Crystal record: Hg7Se3Te4 (R3m)

The starting structure is that of HgTe (F-43m), with 3/7 of the Te replaced by Se in one ordered arrangement.

Method
The geometry is from r2SCAN (our DFT code, 500 eV cutoff) under symmetry constraints. Values from the hybrid HSE06 (our DFT code), PBEsol (our DFT code) and the machine-learned potential PET-MAD-S 1.6 follow a separate relaxation.

Computing times, on virtual CPUs of a shared Intel Xeon server
Method | k-points | One run
r2SCAN (our DFT code) | 6×6×6 | 2.6 min on 8 CPUs
PBEsol (our DFT code) | 6×6×6 | 2.5 min on 4 CPUs
rMS-RPBEl (VASP) | 6×6×6 | not given
HISS (our DFT code) | 4×4×4 | 3 min on 12 CPUs
HSE06 (our DFT code) | 4×4×4 | 10 min on 16 CPUs
PET-MAD-S 1.6 | n/a | under 1 s on 1 CPU
One run is the wall time to compute the 14-atom cell from scratch, at fixed geometry with those k-points, plus any analysis of its bands, orbitals and charges, which differs between methods. Semilocal runs correct the energies, forces and stresses of HISS (our DFT code) and HSE06 (our DFT code) for a coarse k-mesh, and a single run's time leaves them out.

Properties
Method | Formation energy (eV/atom) | Volume per atom (Å³) | Bulk modulus (GPa) | Highest TO phonon at Γ (cm⁻¹)
r2SCAN | −0.207 | 32.91 | n/a | 167
HSE06 | −0.282 | 32.79 | n/a | n/a
PBEsol | −0.159 | 32.03 | n/a | 167
PET-MAD-S 1.6 | −0.219 | 33.04 | 41 | 169

It has no band gap in r2SCAN. It has none in HISS or HSE06 either.

Stability
At 0 K, r2SCAN finds no imaginary vibration at the zone centre.

Structure
data_Hg7Se3Te4
_symmetry_space_group_name_H-M 'R3m'
_symmetry_Int_Tables_number 160
_cell_length_a 4.535
_cell_length_b 4.535
_cell_length_c 77.627
_cell_angle_alpha 90
_cell_angle_beta 90
_cell_angle_gamma 120
loop_
_atom_site_label
_atom_site_fract_x
_atom_site_fract_y
_atom_site_fract_z
Se1 0 0 0.819
Se2 0 0 0.1077
Se3 0 0 0.6799
Te1 0 0 0.9663
Te2 0 0 0.2499
Te3 0 0 0.5333
Te4 0 0 0.3942
Hg1 0 0 0.0031
Hg2 0 0 0.2863
Hg3 0 0 0.5697
Hg4 0 0 0.8533
Hg5 0 0 0.1423
Hg6 0 0 0.4308
Hg7 0 0 0.7144